Relaxed structures: BaMgZn2Ga2

Films of BaMgZn2Ga2 with (11-20) faces were cut to different thicknesses. Each has the bulk's composition, and bare surfaces. The in-plane lattice was held at the bulk's, and all atoms relaxed.

BaMgZn2Ga2 (P-3m1), relaxed in PBEsol:
{"group": "P-3m1", "cell": {"a": 4.382, "c": 7.768}, "sites": [["Ba", "1a", 0, 0, 0], ["Ga", "2d", "1/3", "2/3", 0.7013], ["Mg", "1b", 0, 0, 0.5], ["Zn", "2d", "1/3", "2/3", 0.3194]]}

BaMgZn2Ga2 (P-3m1), relaxed in r2SCAN+SOC:
{"group": "P-3m1", "cell": {"a": 4.401, "c": 7.907}, "sites": [["Ba", "1a", 0, 0, 0], ["Ga", "2d", "1/3", "2/3", 0.6977], ["Mg", "1b", 0, 0, 0.5], ["Zn", "2d", "1/3", "2/3", 0.3226]]}

The (11-20) surface of BaMgZn2Ga2 (P-3m1), 4.4 Å film, relaxed in r2SCAN:
12
Lattice="7.9078 0 0 0 7.6232 0 0 0 15.1914" pbc="T T F"
Mg 3.954 3.812 6.297
Ga 2.614 1.266 6.478
Zn 5.251 1.28 6.47
Ba 0 3.812 6.468
Zn 2.657 6.343 6.47
Ga 5.294 6.357 6.478
Ba 0 0 8.724
Zn 2.657 2.532 8.721
Ga 5.294 2.545 8.713
Ga 2.614 5.078 8.713
Zn 5.251 5.092 8.721
Mg 3.954 0 8.895

The (11-20) surface of BaMgZn2Ga2 (P-3m1), 4.4 Å film, relaxed in PBEsol:
12
Lattice="7.7659 0 0 0 7.59 0 0 0 15.1914" pbc="T T F"
Mg 3.883 3.795 6.291
Ga 2.552 1.25 6.458
Zn 5.189 1.286 6.477
Ba 0 3.795 6.532
Zn 2.577 6.304 6.477
Ga 5.214 6.34 6.458
Ba 0 0 8.659
Zn 2.577 2.509 8.714
Ga 5.214 2.545 8.733
Ga 2.552 5.045 8.733
Zn 5.189 5.081 8.714
Mg 3.883 0 8.9

The (11-20) surface of BaMgZn2Ga2 (P-3m1), 6.6 Å film, relaxed in r2SCAN:
18
Lattice="7.9078 0 0 0 7.6232 0 0 0 17.3828" pbc="T T F"
Ba 0 3.812 6.278
Ga 2.689 1.133 6.381
Ga 5.219 6.49 6.381
Zn 5.31 1.35 6.522
Mg 3.954 3.812 6.527
Zn 2.598 6.273 6.522
Ba 0 0 8.691
Mg 3.954 0 8.691
Zn 2.638 2.447 8.691
Ga 5.665 2.688 8.691
Ga 2.242 4.935 8.691
Zn 5.27 5.176 8.691
Zn 5.31 1.35 10.861
Mg 3.954 3.812 10.855
Zn 2.598 6.273 10.861
Ga 2.689 1.133 11.001
Ga 5.219 6.49 11.001
Ba 0 3.812 11.105

The (11-20) surface of BaMgZn2Ga2 (P-3m1), 6.6 Å film, relaxed in PBEsol:
18
Lattice="7.7659 0 0 0 7.59 0 0 0 17.3828" pbc="T T F"
Ba 0 3.795 6.336
Ga 2.605 1.151 6.39
Ga 5.161 6.439 6.39
Zn 5.235 1.33 6.516
Mg 3.883 3.795 6.501
Zn 2.531 6.26 6.516
Ba 0 0 8.691
Mg 3.883 0 8.691
Zn 2.573 2.453 8.691
Ga 5.551 2.657 8.691
Ga 2.215 4.933 8.691
Zn 5.193 5.137 8.691
Zn 5.235 1.33 10.867
Mg 3.883 3.795 10.881
Zn 2.531 6.26 10.867
Ga 2.605 1.151 10.993
Ba 0 3.795 11.046
Ga 5.161 6.439 10.993

The (11-20) surface of BaMgZn2Ga2 (P-3m1), 8.8 Å film, relaxed in r2SCAN:
24
Lattice="7.9078 0 0 0 7.6232 0 0 0 19.5741" pbc="T T F"
Ba 0 3.812 6.306
Ga 2.532 1.309 6.431
Ga 5.376 6.314 6.431
Zn 5.138 1.183 6.506
Mg 3.954 3.812 6.517
Zn 2.769 6.44 6.506
Ba 0 0 8.541
Ga 5.542 2.533 8.635
Ga 2.366 5.09 8.635
Zn 2.506 2.534 8.696
Zn 5.402 5.089 8.696
Mg 3.954 0 8.813
Mg 3.954 3.812 10.762
Ga 2.366 1.279 10.94
Zn 5.402 1.277 10.878
Zn 2.506 6.346 10.878
Ga 5.542 6.345 10.94
Ba 0 3.812 11.034
Mg 3.954 0 13.057
Ga 5.376 2.503 13.143
Zn 2.769 2.629 13.068
Zn 5.138 4.995 13.068
Ga 2.532 5.12 13.143
Ba 0 0 13.268

The (11-20) surface of BaMgZn2Ga2 (P-3m1), 8.8 Å film, relaxed in PBEsol:
24
Lattice="7.7659 0 0 0 7.59 0 0 0 19.5741" pbc="T T F"
Ga 2.474 1.283 6.432
Ba 0 3.795 6.369
Ga 5.292 6.307 6.432
Zn 5.086 1.202 6.506
Mg 3.883 3.795 6.504
Zn 2.68 6.388 6.506
Ba 0 0 8.554
Zn 2.444 2.52 8.696
Ga 5.463 2.532 8.654
Ga 2.302 5.058 8.654
Zn 5.322 5.07 8.696
Mg 3.883 0 8.802
Mg 3.883 3.795 10.772
Ga 2.302 1.263 10.92
Zn 5.322 1.275 10.878
Zn 2.444 6.315 10.878
Ga 5.463 6.327 10.92
Ba 0 3.795 11.02
Mg 3.883 0 13.07
Ga 5.292 2.512 13.142
Zn 2.68 2.593 13.068
Zn 5.086 4.997 13.068
Ga 2.474 5.078 13.142
Ba 0 0 13.205

The (11-20) surface of BaMgZn2Ga2 (P-3m1), 8.8 Å film, relaxed in r2SCAN+SOC:
24
Lattice="7.9071 0 0 0 7.6221 0 0 0 19.5741" pbc="T T F"
Ba 0 3.811 6.3
Ga 2.535 1.31 6.429
Ga 5.373 6.313 6.429
Zn 5.14 1.182 6.506
Mg 3.954 3.811 6.512
Zn 2.767 6.44 6.506
Ba 0 0 8.54
Ga 5.543 2.536 8.632
Ga 2.364 5.087 8.632
Zn 2.512 2.533 8.698
Zn 5.395 5.089 8.698
Mg 3.954 0 8.811
Mg 3.954 3.811 10.763
Ga 2.364 1.275 10.942
Zn 5.395 1.278 10.876
Zn 2.512 6.344 10.876
Ga 5.543 6.347 10.942
Ba 0 3.811 11.034
Mg 3.954 0 13.062
Ga 5.373 2.501 13.145
Zn 2.767 2.629 13.069
Zn 5.14 4.993 13.069
Ga 2.535 5.121 13.145
Ba 0 0 13.275
